Relaxed structures: MgZnO2

Biaxial strain was applied to MgZnO2 in the (0001) plane. Positive strain is tensile. Indices refer to the conventional cell of the ordered crystal (R3m). On the cubic axes of the simpler crystal in which Mg and Zn aren't told apart, (0001) is of the type {111}. The atoms and the rest of the lattice relaxed, so that the only stress is the imposed one.

MgZnO2 (R3m), -1.5% biaxial strain in the (0001) plane, relaxed in PBE (VASP):
{"group": "R3m", "cell": {"a": 3.221, "c": 16.071}, "sites": [["Mg", "3a", 0, 0, 0.5006], ["O", "3a", 0, 0, 0.3771], ["O", "3a", 0, 0, 0.8741], ["Zn", "3a", 0, 0, 0.9982]]}

MgZnO2 (R3m), -3% biaxial strain in the (0001) plane, relaxed in PBE (VASP):
{"group": "R3m", "cell": {"a": 3.172, "c": 16.241}, "sites": [["Mg", "3a", 0, 0, 0.4999], ["O", "3a", 0, 0, 0.3781], ["O", "3a", 0, 0, 0.8749], ["Zn", "3a", 0, 0, 0.9971]]}

MgZnO2 (R3m), -4.5% biaxial strain in the (0001) plane, relaxed in PBE (VASP):
{"group": "R3m", "cell": {"a": 3.123, "c": 16.41}, "sites": [["Mg", "3a", 0, 0, 0.4991], ["O", "3a", 0, 0, 0.3791], ["O", "3a", 0, 0, 0.8757], ["Zn", "3a", 0, 0, 0.9961]]}

MgZnO2 (R3m), -4.5% biaxial strain in the (0001) plane, other dimensions held, relaxed in PBE (VASP):
{"group": "R3m", "cell": {"a": 3.123, "c": 15.907}, "sites": [["Mg", "3a", 0, 0, 0.4999], ["O", "3a", 0, 0, 0.3783], ["O", "3a", 0, 0, 0.8747], ["Zn", "3a", 0, 0, 0.9971]]}
